Relaxed structures: ScNbSi2

Films of ScNbSi2 were cut with (100) or (110) faces. Each has the bulk's composition, and bare surfaces. Indices refer to the conventional cell of the ordered crystal (Pmn21). The in-plane lattice was held at the bulk's, and all atoms relaxed.

The (100) surface of ScNbSi2 (Pmn21), 9.2 Å film, relaxed in PBE (VASP):
20
Lattice="6.9505 0 0 0 5.1724 0 0 0 20.3714" pbc="T T F"
Si 5.079 3.157 6.409
Si 1.362 4.648 6.375
Sc 3.987 0.595 6.51
Nb 0.477 2.039 6.764
Si 1.996 0.706 8.333
Si 5.486 1.812 8.348
Sc 2.951 3.235 8.3
Nb 6.502 4.524 8.317
Sc 3.994 0.623 10.186
Nb 0.423 1.942 10.186
Si 4.963 3.3 10.186
Si 1.397 4.428 10.186
Si 1.996 0.706 12.038
Si 5.486 1.812 12.023
Sc 2.951 3.235 12.072
Nb 6.502 4.524 12.054
Nb 0.477 2.039 13.608
Sc 3.987 0.595 13.861
Si 5.079 3.157 13.963
Si 1.362 4.648 13.996

The (110) surface of ScNbSi2 (Pmn21), 9.8 Å film, relaxed in PBE (VASP):
24
Lattice="5.1724 0 0 0 7.8676 0 0 0 22.4419" pbc="T T F"
Si 1.919 1.679 6.506
Nb 4.494 1.333 7.123
Sc 0.62 4.177 7.444
Si 3.235 3.476 7.735
Si 0.637 7.048 7.893
Sc 3.211 6.163 8.513
Nb 2.005 1.283 9.074
Si 4.47 0.442 9.49
Si 1.881 3.797 9.753
Nb 4.547 2.987 10.168
Sc 0.675 6.057 10.605
Si 3.339 5.189 11.069
Si 0.753 0.854 11.373
Sc 3.261 7.854 11.837
Nb 1.961 3.056 12.274
Si 4.468 2.246 12.689
Si 1.884 5.6 12.952
Nb 4.591 4.76 13.368
Sc 0.625 7.747 13.929
Si 3.223 6.862 14.549
Si 0.648 2.567 14.707
Sc 3.207 1.866 14.998
Nb 1.908 4.71 15.319
Si 4.505 4.364 15.936
